Crystal record: InNbC2 (P3m1)

InNbC2 was modelled from InVC2 (P63mc; itself made from SiC by substitution) by replacing V by Nb, then rearranging the Nb and In atoms into a pattern of space group P3m1.

Method
Structure relaxed by PBEsol in the program VASP. Relaxed separately: the machine-learned potential MACE-MPA-0.

Computing times, on virtual CPUs of a shared server
Method | k-points | One run
PBEsol (VASP) | 10×10×2 | 3 min on 6 CPUs
MACE-MPA-0 | n/a | under 1 s on 1 CPU
One run is the wall time to compute the 16-atom cell from scratch, at fixed geometry with those k-points, plus any analysis of its bands, orbitals and charges, which differs between methods.

The density of states is a broadened average over interpolated bands, and can be 20% or more from the value at the Fermi level itself. The formation energy's elemental references include diamond-cubic C.

Structure
The crystal is trigonal (P3m1). Its primitive cell in extended XYZ format, in Å:
16
Lattice="0 -3.082 -1.7794 0 3.082 -1.7794 22.0828 0 0" pbc="T T T"
C 2.496 -1.027 -1.779
C 13.711 -1.027 -1.779
C 8.103 1.027 -1.779
C 19.668 1.027 -1.779
C 5.612 0 0
C 16.784 0 0
C 22.067 0 0
C 11.22 0 0
Nb 0.553 -1.027 -1.779
Nb 11.777 -1.027 -1.779
Nb 6.166 1.027 -1.779
Nb 19.943 0 0
In 17.301 1.027 -1.779
In 3.306 0 0
In 14.521 0 0
In 8.911 0 0

Properties
Method | Formation energy (eV/atom) | Volume per atom (Å³) | Bulk modulus (GPa) | Density of states within 0.4 eV of E_F (states/eV per atom)
PBEsol | 0.604 | 15.14 | n/a | 0.18
MACE-MPA-0 | 0.552 | 15.44 | 124 | n/a

It has no band gap in PBEsol, and the states at the Fermi level are mainly Nb d and C p.

Stability
At 0 K, MACE-MPA-0 finds no imaginary vibration in a supercell of 64 atoms. In PBEsol another ordering, of space group P63mc, lies 40 meV/atom lower.